Relaxed structures: Cd2Zn2Hg2S3Se3

The Hg and Zn atoms of Cd2Zn2Hg2S3Se3 were arranged in different patterns on the sites that they share. All patterns used one cell of 24 atoms with 8 of these sites, and the atoms and the lattice relaxed.

Cd2Zn2Hg2S3Se3 (P1), relaxed in r2SCAN (VASP):
24
Lattice="0.0007 -8.2575 0.0003 8.3138 -0.0007 -0.0088 -2.0902 2.0642 8.8151" pbc="T T T"
Se 6.175 -4.129 1.334
Se 6.174 -0.001 1.333
Se 2.158 -4.129 1.454
Se 2.157 0 1.453
Cd 6.288 -6.194 2.996
Cd 6.288 -2.065 2.996
Cd 2.05 -6.194 3.078
Cd 2.049 -2.065 3.078
S 4.186 -6.194 4.419
S 4.186 -2.065 4.419
S 0 -6.195 4.597
S 0 -2.066 4.597
Zn -0.031 -4.131 5.845
Zn -0.032 -0.003 5.845
Hg 4.09 -4.13 5.928
Hg 4.09 -0.001 5.928
S 6.358 -4.13 7.139
S 6.358 -0.001 7.139
Se 1.911 -4.127 7.414
Se 1.911 0.002 7.414
Hg -2.028 -6.193 8.652
Hg -2.029 -2.064 8.652
Zn 2.022 -6.19 8.801
Zn 2.022 -2.061 8.801

Cd2Zn2Hg2S3Se3 (P1), relaxed in PBEsol (VASP):
24
Lattice="-0.0001 -8.2078 0.0001 8.2495 0.0001 -0.006 -2.071 2.0519 8.7487" pbc="T T T"
Se 6.137 -4.104 1.333
Se 6.137 0 1.333
Se 2.142 -4.104 1.446
Se 2.142 -0.001 1.446
Cd 6.235 -6.156 2.977
Cd 6.235 -2.053 2.977
Cd 2.024 -6.157 3.055
Cd 2.025 -2.053 3.055
S 4.147 -6.155 4.386
S 4.147 -2.051 4.386
S -0.006 -6.156 4.563
S -0.006 -2.053 4.563
Zn -0.032 -4.105 5.799
Zn -0.032 -0.001 5.799
Hg 4.067 -4.103 5.873
Hg 4.067 0.001 5.873
S 6.303 -4.103 7.095
S 6.303 0.001 7.095
Se 1.903 -4.104 7.357
Se 1.903 -0.001 7.357
Hg -2.004 -6.154 8.585
Hg -2.004 -2.05 8.585
Zn 2.021 -6.157 8.737
Zn 2.021 -2.053 8.737

Cd2Zn2Hg2S3Se3 (P1), P1 order with 75% unlike pairs, relaxed in PBEsol (VASP):
24
Lattice="0.0231 -8.2268 0 8.2711 -0.0232 0.001 -2.0748 2.0625 8.678" pbc="T T T"
Hg 4.126 -4.129 0.053
Se 1.877 -4.156 1.398
Se 6.401 -4.099 1.36
Se 2.199 0.029 1.399
Se 6.083 -0.046 1.364
Cd 6.233 -6.182 2.928
Cd 2.063 -2.067 2.971
Cd 6.221 -2.077 3.012
Cd 2.075 -6.174 3.076
S 4.205 -6.039 4.437
S 4.137 -2.208 4.428
S 0.012 -1.916 4.45
S -0.036 -6.313 4.459
Hg -0.029 -4.109 5.793
Zn 4.231 -4.117 5.772
Zn -0.084 -0.007 5.783
Hg 4.174 -0.015 5.786
Se 2.212 -4.21 7.174
S 6.097 -4.023 7.176
S 6.318 -0.124 7.179
Se 1.935 0.083 7.177
Zn 6.21 -2.073 8.465
Zn 2.08 -6.176 8.593
Hg 6.236 -6.185 8.596

Cd2Zn2Hg2S3Se3 (P1), P1 order with 56% unlike pairs, relaxed in r2SCAN (VASP):
24
Lattice="-0.0106 -8.2729 -0.0057 8.3089 0.0106 -0.0007 -2.0776 2.0716 8.8074" pbc="T T T"
Se 2.053 -4.113 1.289
Se 6.232 -4.126 1.326
Se 2.184 -0.001 1.364
Se 6.122 0.016 1.403
Cd 2.111 -6.181 2.974
Cd 6.186 -6.176 3
Cd 2.11 -2.075 2.975
Cd 6.176 -2.074 2.986
S -0.006 -6.201 4.398
S -0.008 -2.053 4.358
S 4.152 -6.32 4.544
S 4.141 -1.947 4.511
Hg -0.034 -4.107 5.871
Hg 4.167 -4.122 5.916
Hg -0.009 -0.014 5.931
Zn 4.207 -0.022 5.87
S 6.102 -0.126 7.281
S 6.235 -3.985 7.411
Se 2.212 0.002 7.378
Se 2.054 -4.123 7.496
Zn 6.197 -2.025 8.695
Hg 6.213 2.037 8.693
Zn 2.081 -2.029 8.799
Zn 2.095 2.044 8.767

Cd2Zn2Hg2S3Se3 (P1), P1 order with 56% unlike pairs, relaxed in PBEsol (VASP):
24
Lattice="-0.0082 -8.2158 -0.0042 8.2481 0.0082 -0.0017 -2.064 2.0564 8.7469" pbc="T T T"
Zn 4.128 -4.07 -0.003
Se 2.037 -4.088 1.287
Se 6.192 -4.101 1.318
Se 2.165 -0.003 1.362
Se 6.077 0.013 1.396
Cd 2.097 -6.14 2.96
Cd 6.141 -6.134 2.981
Cd 2.097 -2.064 2.959
Cd 6.135 -2.064 2.965
S -0.006 -2.043 4.331
S -0.006 -6.158 4.37
S 4.123 -6.269 4.512
S 4.115 -1.938 4.479
Hg -0.034 -4.081 5.831
Zn 4.176 -0.018 5.827
Hg 4.141 -4.09 5.872
Hg -0.019 -0.014 5.875
S 6.061 -0.12 7.231
Se 2.188 -0.003 7.32
Se 2.04 -4.096 7.443
S 6.191 -3.97 7.358
Zn 6.153 -2.016 8.629
Hg 6.165 2.021 8.638
Zn 2.074 2.023 8.701

Cd2Zn2Hg2S3Se3 (P1), P1 order with 50% unlike pairs, relaxed in r2SCAN (VASP):
24
Lattice="0.0013 -8.2549 -0.0064 8.3276 -0.0013 -0.0073 -2.0922 2.0709 8.7803" pbc="T T T"
Hg 4.114 -8.131 0.065
Se 6.39 -4.153 1.28
Se 1.92 -4.154 1.371
Se 6.403 0.025 1.401
Se 1.9 0.03 1.496
Cd 6.288 -2.118 2.926
Cd 6.298 -6.137 2.975
Cd 2.031 -6.129 3.121
Cd 2.039 -2.12 3.064
S 4.223 -6.046 4.44
S 4.22 -2.204 4.427
S -0.061 -2.208 4.529
S -0.064 -6.055 4.56
Zn 4.3 -4.127 5.814
Hg 4.285 -0.006 5.798
Zn -0.129 -4.129 5.88
Hg -0.108 -0.024 5.875
Se 2.095 -4.15 7.005
S 6.24 -4.131 7.258
Se 2.105 0.055 7.268
S 6.235 0.02 7.481
Zn 6.243 -6.139 8.637
Zn 6.247 -2.102 8.586
Hg 2.026 -2.148 8.71

Cd2Zn2Hg2S3Se3 (P1), P1 order with 50% unlike pairs, relaxed in PBEsol (VASP):
24
Lattice="0.0001 -8.1959 -0.0057 8.2662 -0.0001 -0.006 -2.0752 2.0551 8.7254" pbc="T T T"
Hg 4.092 -8.085 0.065
Se 6.341 -4.121 1.282
Se 1.904 -4.123 1.363
Se 6.358 0.026 1.399
Se 1.891 0.03 1.485
Cd 6.244 -2.1 2.92
Cd 6.252 -6.093 2.964
Cd 2.025 -2.104 3.042
Cd 2.016 -6.086 3.098
S 4.188 -6.007 4.411
S 4.187 -2.182 4.399
S -0.059 -6.015 4.531
S -0.054 -2.182 4.501
Zn -0.132 -4.093 5.84
Zn 4.267 -4.097 5.777
Hg -0.11 -0.016 5.842
Hg 4.25 -0.003 5.757
Se 2.077 -4.127 6.965
S 6.191 -4.1 7.211
Se 2.09 0.045 7.228
S 6.184 0.021 7.43
Zn 6.196 -2.088 8.528
Zn 6.2 -6.092 8.581
Hg 2.016 -2.142 8.663
